Relaxed structures: TaNbN2

Films of TaNbN2 with (010) faces were cut to different thicknesses. Each has the bulk's composition, and bare surfaces. Indices refer to the conventional cell of the ordered crystal (Imm2). On the tetragonal axes of the simpler crystal in which Nb and Ta aren't told apart, (010) is of the type {100}. The in-plane lattice was held at the bulk's, and all atoms relaxed.

TaNbN2 (Imm2), relaxed in LDA (GPAW):
{"group": "Imm2", "cell": {"a": 2.863, "b": 2.863, "c": 10.144}, "sites": [["N", "2a", 0, 0, 0.0838], ["N", "2b", 0, 0.5, 0.3306], ["Nb", "2a", 0, 0, 0.5008], ["Ta", "2b", 0, 0.5, 0.75]]}

The (010) surface of TaNbN2 (Imm2), 4.3 Å film, relaxed in LDA (GPAW):
12
Lattice="10.1443 0 0 0 2.8628 0 0 0 15.8741" pbc="T T F"
Nb 0.123 1.431 6.51
Ta 2.607 0 6.574
N 4.015 1.431 6.613
N 6.745 0 6.769
Nb 5.085 0 7.937
N 9.407 0 7.937
N 1.633 1.431 7.937
Ta 7.658 1.431 7.937
N 6.745 0 9.105
Ta 2.607 0 9.3
N 4.015 1.431 9.262
Nb 0.123 1.431 9.364

The (010) surface of TaNbN2 (Imm2), 5.7 Å film, relaxed in LDA (GPAW):
16
Lattice="10.1443 0 0 0 2.8628 0 0 0 17.3112" pbc="T T F"
Ta 2.547 0 6.624
Nb 0.131 1.431 6.594
N 3.999 1.431 6.6
N 6.766 0 6.729
Nb 5.086 0 7.762
Ta 7.64 1.431 7.856
N 9.382 0 7.972
N 1.673 1.431 8.014
N 6.745 0 9.297
N 4.31 1.431 9.339
Ta 2.568 0 9.455
Nb 0.014 1.431 9.55
N 1.694 1.431 10.582
Nb 5.203 0 10.717
N 9.071 0 10.711
Ta 7.619 1.431 10.687

The (010) surface of TaNbN2 (Imm2), 7.2 Å film, relaxed in LDA (GPAW):
20
Lattice="10.1443 0 0 0 2.8628 0 0 0 18.7483" pbc="T T F"
Nb 0.124 1.431 6.527
Ta 2.589 0 6.582
N 4.031 1.431 6.63
N 6.729 0 6.804
Nb 5.068 0 7.854
N 9.365 0 7.921
Ta 7.621 1.431 7.884
N 1.678 1.431 7.972
Ta 2.525 0 9.374
N 6.82 0 9.374
Nb 0.003 1.431 9.374
N 4.23 1.431 9.374
N 9.365 0 10.827
N 1.678 1.431 10.776
Nb 5.068 0 10.894
Ta 7.621 1.431 10.864
N 6.729 0 11.944
N 4.031 1.431 12.119
Ta 2.589 0 12.166
Nb 0.124 1.431 12.221

The (010) surface of TaNbN2 (Imm2), 8.6 Å film, relaxed in LDA (GPAW):
24
Lattice="10.1443 0 0 0 2.8628 0 0 0 20.1853" pbc="T T F"
Ta 2.558 0 6.623
Nb 0.114 1.431 6.582
N 4.008 1.431 6.597
N 6.742 0 6.776
Nb 5.061 0 7.791
Ta 7.633 1.431 7.861
N 9.368 0 7.975
N 1.68 1.431 8.023
N 4.235 1.431 9.337
Ta 2.539 0 9.424
N 6.82 0 9.361
Nb 0.007 1.431 9.434
Nb 5.079 0 10.751
N 9.307 0 10.848
N 1.747 1.431 10.825
Ta 7.611 1.431 10.761
N 6.752 0 12.163
N 4.296 1.431 12.21
Ta 2.561 0 12.324
Nb 10.133 1.431 12.394
N 1.67 1.431 13.41
Nb 5.186 0 13.604
N 9.08 0 13.589
Ta 7.63 1.431 13.563
